Crystal record: Hg2GaBi5 (Cm)

This crystal was modelled from Hg2InBi5 (Cm) by replacing In by Ga.

Method
Structure relaxed by PBEsol in the program VASP. Relaxed separately: the machine-learned potential PET-OMat-S and r2SCAN (VASP).

Computing times, on virtual CPUs of a shared Intel Xeon server
Method | k-points | One run
PBEsol (VASP) | 7×7×8 | 2.8 min on 4 CPUs
r2SCAN (VASP) | 7×7×8 | 2.3 min on 12 CPUs
PET-OMat-S | n/a | under 1 s on 1 CPU
One run is the wall time to compute the 8-atom cell from scratch, at fixed geometry with those k-points, plus any analysis of its bands, orbitals and charges, which differs between methods.

The density of states is a broadened average over interpolated bands, and can be 20% or more from the value at the Fermi level itself.

Structure
The crystal is monoclinic (Cm). Its primitive cell in extended XYZ format, in Å:
8
Lattice="4.9961 -4.3875 -0.0483 4.9961 4.3875 -0.0483 -4.5843 0 5.1186" pbc="T T T"
Ga -1.942 0 2.296
Hg 0.078 0 0.339
Hg 2.445 0 2.183
Bi -0.334 0 4.752
Bi 2.672 -1.811 4.796
Bi 2.672 1.811 4.796
Bi 5.47 -1.659 2.515
Bi 5.47 1.659 2.515

Properties
Property | PBEsol | PET-OMat-S | r2SCAN
Formation energy (eV/atom) | 0.062 | 0.114 | 0.142
Volume per atom (Å³) | 27.81 | 30.84 | 30.70
Density of states at E_F (states/eV per atom) | 0.46 | n/a | 0.40

It has no band gap in PBEsol, and the states at the Fermi level are mainly Bi p. Local-orbital LDA in the program SIESTA has no result, as its relaxation didn't settle in 14 steps.

Stability
At 0 K, PET-OMat-S finds a vibration that is very soft or unstable. In PBEsol it is unstable against its elements.